Computed properties of CuNiSeS (P3m1)

This crystal was derived from CuNiS2 (P3m1; itself made from CuS by substitution) by replacing 50% of the S by Se in an ordered pattern.

Structure relaxed by PBEsol in a DFT program. Relaxed separately: the machine-learned potential SevenNet-l3i5 and r2SCAN.

Computing times, on virtual CPUs of a shared Intel Xeon (Granite Rapids) server
Method | k-points | One run
PBEsol | 11×11×2 | 3 min on 1 CPU
r2SCAN | 11×11×2 | 72 s on 1 CPU
SevenNet-l3i5 | n/a | under 1 s on 1 CPU
One run is the wall time to compute the 12-atom cell from scratch, at fixed geometry with those k-points, plus any analysis of its bands, orbitals and charges, which differs between methods.

The density of states is a broadened average over interpolated bands, and can be 20% or more from the value at the Fermi level itself. The properties listed below are for a state with no moment on Ni. The formation energy's elemental references include the S8 molecule.

Trigonal, P3m1 (No. 156), with a = 3.673 Å, c = 17.045 Å
S 1a (0, 0, 0.5663), 1a (0, 0, 0.9307), 1b (1/3, 2/3, 0.2506)
Se 1a (0, 0, 0.0727), 1a (0, 0, 0.4324), 1c (2/3, 1/3, 0.7444)
Ni 1b (1/3, 2/3, 0.1222), 1b (1/3, 2/3, 0.7987), 1c (2/3, 1/3, 0.2088)
Cu 1c (2/3, 1/3, 0.6033), 1b (1/3, 2/3, 0.3798), 1c (2/3, 1/3, 0.8902)

Formation energy (eV/atom): PBEsol gives −0.199, SevenNet-l3i5 gives −0.189, r2SCAN gives −0.223
Volume per atom (Å³): PBEsol gives 16.60, SevenNet-l3i5 gives 17.50, r2SCAN gives 17.02
Density of states within 0.4 eV of E_F (states/eV per atom): PBEsol gives 0.53, r2SCAN gives 0.52

It has no band gap in PBEsol.

At 0 K, SevenNet-l3i5 finds a vibration that is very soft or unstable. Its PBEsol energy of mixing from CuNiS2 and CuNiSe2 in the P3m1 structure is +8 meV/atom.